Relaxed structures: Cu2AlGaO4

Biaxial strain was applied to Cu2AlGaO4 in the (0001) plane. Positive strain is tensile. The atoms and the rest of the lattice relaxed, so that the only stress is the imposed one.

Cu2AlGaO4 (P-3m1), relaxed in TPSS (VASP):
{"group": "P-3m1", "cell": {"a": 2.92, "c": 11.491}, "sites": [["Al", "1a", 0, 0, 0], ["Cu", "2d", "1/3", "2/3", 0.7537], ["Ga", "1b", 0, 0, 0.5], ["O", "2d", "1/3", "2/3", 0.5905], ["O", "2d", "1/3", "2/3", 0.9173]]}

Cu2AlGaO4 (P-3m1), -1% biaxial strain in the (0001) plane, relaxed in PBE (Quantum ESPRESSO) (doubtful):
{"group": "P-3m1", "cell": {"a": 2.919, "c": 11.538}, "sites": [["Al", "1a", 0, 0, 0], ["Cu", "2d", "1/3", "2/3", 0.7537], ["Ga", "1b", 0, 0, 0.5], ["O", "2d", "1/3", "2/3", 0.5912], ["O", "2d", "1/3", "2/3", 0.9167]]}

Cu2AlGaO4 (P-3m1), -1% biaxial strain in the (0001) plane, relaxed in TPSS (VASP):
{"group": "P-3m1", "cell": {"a": 2.89, "c": 11.533}, "sites": [["Al", "1a", 0, 0, 0], ["Cu", "2d", "1/3", "2/3", 0.7538], ["Ga", "1b", 0, 0, 0.5], ["O", "2d", "1/3", "2/3", 0.5912], ["O", "2d", "1/3", "2/3", 0.9169]]}

Cu2AlGaO4 (P-3m1), -2% biaxial strain in the (0001) plane, relaxed in PBE (Quantum ESPRESSO) (doubtful):
{"group": "P-3m1", "cell": {"a": 2.889, "c": 11.578}, "sites": [["Al", "1a", 0, 0, 0], ["Cu", "2d", "1/3", "2/3", 0.7537], ["Ga", "1b", 0, 0, 0.5], ["O", "2d", "1/3", "2/3", 0.5918], ["O", "2d", "1/3", "2/3", 0.9163]]}

Cu2AlGaO4 (P-3m1), -2% biaxial strain in the (0001) plane, relaxed in TPSS (VASP):
{"group": "P-3m1", "cell": {"a": 2.861, "c": 11.575}, "sites": [["Al", "1a", 0, 0, 0], ["Cu", "2d", "1/3", "2/3", 0.7539], ["Ga", "1b", 0, 0, 0.5], ["O", "2d", "1/3", "2/3", 0.5918], ["O", "2d", "1/3", "2/3", 0.9165]]}

Cu2AlGaO4 (P-3m1), -3% biaxial strain in the (0001) plane, relaxed in PBE (Quantum ESPRESSO) (doubtful):
{"group": "P-3m1", "cell": {"a": 2.86, "c": 11.619}, "sites": [["Al", "1a", 0, 0, 0], ["Cu", "2d", "1/3", "2/3", 0.7539], ["Ga", "1b", 0, 0, 0.5], ["O", "2d", "1/3", "2/3", 0.5924], ["O", "2d", "1/3", "2/3", 0.916]]}

Cu2AlGaO4 (P-3m1), -3% biaxial strain in the (0001) plane, relaxed in TPSS (VASP):
{"group": "P-3m1", "cell": {"a": 2.832, "c": 11.616}, "sites": [["Al", "1a", 0, 0, 0], ["Cu", "2d", "1/3", "2/3", 0.7541], ["Ga", "1b", 0, 0, 0.5], ["O", "2d", "1/3", "2/3", 0.5924], ["O", "2d", "1/3", "2/3", 0.9162]]}

Cu2AlGaO4 (P-3m1), -3% biaxial strain in the (0001) plane, other dimensions held, relaxed in PBE (Quantum ESPRESSO) (doubtful):
{"group": "P-3m1", "cell": {"a": 2.86, "c": 11.497}, "sites": [["Al", "1a", 0, 0, 0], ["Cu", "2d", "1/3", "2/3", 0.7539], ["Ga", "1b", 0, 0, 0.5], ["O", "2d", "1/3", "2/3", 0.5923], ["O", "2d", "1/3", "2/3", 0.9161]]}

Cu2AlGaO4 (P-3m1), -3% biaxial strain in the (0001) plane, other dimensions held, relaxed in TPSS (VASP):
{"group": "P-3m1", "cell": {"a": 2.832, "c": 11.491}, "sites": [["Al", "1a", 0, 0, 0], ["Cu", "2d", "1/3", "2/3", 0.754], ["Ga", "1b", 0, 0, 0.5], ["O", "2d", "1/3", "2/3", 0.5923], ["O", "2d", "1/3", "2/3", 0.9163]]}
